Monoclinic Pt3TeSe5 from first principles

The starting structure is that of PtSe2 (P-3m1), with 1/6 of the Se replaced by Te in one ordered arrangement.

Method
We optimised the atoms and lattice with plane-wave PBE+D3(BJ) in VASP, keeping the symmetry.

Computing times, on virtual CPUs of a shared server
Method | k-points | One run
PBE+D3(BJ) (VASP) | 10×10×4 | 5.1 min on 2 CPUs
One run is the wall time to compute the 9-atom cell from scratch, at fixed geometry with those k-points, plus any analysis of its bands, orbitals and charges, which differs between methods.

The density of states is a broadened average over interpolated bands, and can be 20% or more from the value at the Fermi level itself. The k-mesh alone can make changes of about 3% in the density of states, so its trend here is hardly resolved.

Structure
The crystal is monoclinic (Cm). Its primitive cell in POSCAR format:
Pt3TeSe5
1.0
-0.2117 5.8803 -1.9121
-0.2117 5.8803 1.9121
8.2018 0.0001 0
Se Te Pt
5 1 3
Direct
0.1378 0.1378 0.5316
0.5321 0.5321 0.804
0.4654 0.4654 0.1945
0.7991 0.7991 0.8723
0.1952 0.1952 0.1329
0.8733 0.8733 0.4615
0.9984 0.9984 0.9994
0.3344 0.3344 0.6738
0.6643 0.6643 0.33

Properties
Property | PBE+D3(BJ)
Formation energy (eV/atom) | −0.375
Volume per atom (Å³) | 20.49
Density of states at E_F (states/eV per atom) | 0.28

It has no band gap in PBE+D3(BJ), and the states at the Fermi level are mainly Pt d and Se p. The tight-binding model GFN1-xTB has no result, as its cell changes shape by over a third as it relaxes.